Zr4NbC5 (I4/mmm)

The starting structure is a calculated one, made by putting other elements into a structure from the Materials Project or the Crystallography Open Database and relaxing it with the learned potential PET-OMat.

Method
r2SCAN: meta-GGA DFT (our DFT code), gave the structure
PBEsol: plane-wave DFT (our DFT code), relaxed for itself
PET-OMat-S: machine-learned potential, relaxed for itself
HSE06: hybrid DFT (our DFT code), relaxed for itself

Computing times, on virtual CPUs of a shared AMD EPYC server
Method | k-points | One run
r2SCAN (our DFT code) | 10×10×10 | 63 s on 1 CPU
r2SCAN (VASP) | 10×10×10 | not given
PBEsol (our DFT code) | 10×10×10 | 50 s on 1 CPU
SCAN+rVV10 (VASP) | 10×10×10 | not given
r2SCAN+rVV10 (our DFT code) | 10×10×10 | 36 s on 1 CPU
HSE06 (our DFT code) | 10×10×10 | 39 s on 16 CPUs
PET-OMat-S | n/a | under 1 s on 1 CPU
PBEsol+DMFT (w2dynamics) | 10×10×10 | not given
One run is the wall time to compute the 10-atom cell from scratch, at fixed geometry with those k-points, plus any analysis of its bands, orbitals and charges, which differs between methods. DMFT's k-points and times are for primitive cells, which can have fewer atoms, and one run covers its bands and all the iterations of its loop.

The formation energy's elemental references include diamond-cubic C. HSE06 tends to make a metal's bands too wide and its moments too large, so a GGA is often nearer to measurement. The density of states is a broadened average over interpolated bands, and can be 20% or more from the value at the Fermi level itself.

Structure
The crystal is tetragonal (I4/mmm). Its primitive cell in POSCAR format:
Zr4NbC5
1.0
3.3 0 0
0 3.3 0
-1.65 1.65 11.637
C Zr Nb
5 4 1
Direct
0.5 0.5 0
0.0963 0.9037 0.1925
0.9037 0.0963 0.8075
0.3007 0.6993 0.6014
0.6993 0.3007 0.3986
0.1995 0.8005 0.399
0.8005 0.1995 0.601
0.4015 0.5985 0.803
0.5985 0.4015 0.197
0 0 0

Properties
Method | Formation energy (eV/atom) | Bulk modulus (GPa) | Density of states within 0.4 eV of E_F (states/eV per atom) | Shear modulus (GPa)
r2SCAN | −0.992 | n/a | 0.21 | n/a
PBEsol | −0.875 | 252 | 0.23 | 185
PET-OMat-S | −0.842 | 227 | n/a | 164
HSE06 | −0.951 | 255 | 0.17 | 200

Stability
At 0 K, PBEsol finds no imaginary vibration at the zone centre.